Crystal record: Na2BaSnO4 (I-42m)

Na2BaSnO4 was derived from Li2BaTiO4 (I-42m) by replacing Ti by Sn, then replacing Li by Na.

Structure relaxed by r2SCAN in our DFT code. Also run on that structure: the hybrid HSE06 (our DFT code). Relaxed separately: PBEsol (our DFT code).

Computing times, on virtual CPUs of a shared AMD EPYC server
Method | k-points | One run
r2SCAN (our DFT code) | 6×6×6 | 34 s on 1 CPU
PBEsol (our DFT code) | 6×6×6 | 32 s on 1 CPU
r2SCAN+D3(BJ) (our DFT code) | 6×6×6 | 28 s on 1 CPU
HSE06 (our DFT code) | 3×3×3 | 30 s on 1 CPU
RS-DDH (our DFT code) | 3×3×3 | 43 s on 1 CPU
RPA@r2SCAN (VASP) | n/a | not given
One run is the wall time to compute the 8-atom cell from scratch, at fixed geometry with those k-points, plus any analysis of its bands, orbitals and charges, which differs between methods. One run of RS-DDH (our DFT code) leaves out the run for its permittivity. The RPA's time for a cell covers about twenty starts of its program, on the primitive cell and several k-meshes, which count as one run.

Property | r2SCAN | HSE06 | PBEsol
Band gap (eV) | 3.22 | 4.20 | 2.59
Formation energy (eV/atom) | −2.068 | n/a | −1.922
Volume per atom (Å³) | 16.00 | n/a | 15.84
Mean static permittivity | 12.4 | n/a | 14.9
Bulk modulus (GPa) | n/a | n/a | 61
Harmonic-mean electron mass (m_e) | 0.405 | n/a | 0.382

In r2SCAN the gap is direct; the valence edge is mainly O p. The hybrid RS-DDH in our DFT code disagrees on the band gap, giving 5.36 eV.

At 0 K, r2SCAN finds no imaginary vibration at the zone centre. The RPA's numerical error is about 5 meV per atom in a crystal with a clear gap and 15 in one without, or at times three times that, so it doesn't resolve smaller differences. In RPA@r2SCAN (VASP), at the r2SCAN geometry, this crystal's formation energy from the elements is −2.141 eV/atom.

The crystal is tetragonal (I-42m). Its primitive cell in JSON:
{"lattice_angstrom": [[-2.9573, 2.9573, 3.6586], [2.9573, -2.9573, 3.6586], [2.9573, 2.9573, -3.6586]], "species": ["Na", "Na", "O", "O", "O", "O", "Sn", "Ba"], "fractional": [[0.75, 0.25, 0.5], [0.25, 0.75, 0.5], [0.5494, 0.5494, 0.3939], [0.4506, 0.8445, 0.0], [0.1555, 0.1555, 0.6061], [0.8445, 0.4506, 0.0], [0.5, 0.5, 0.0], [0.0, 0.0, 0.0]]}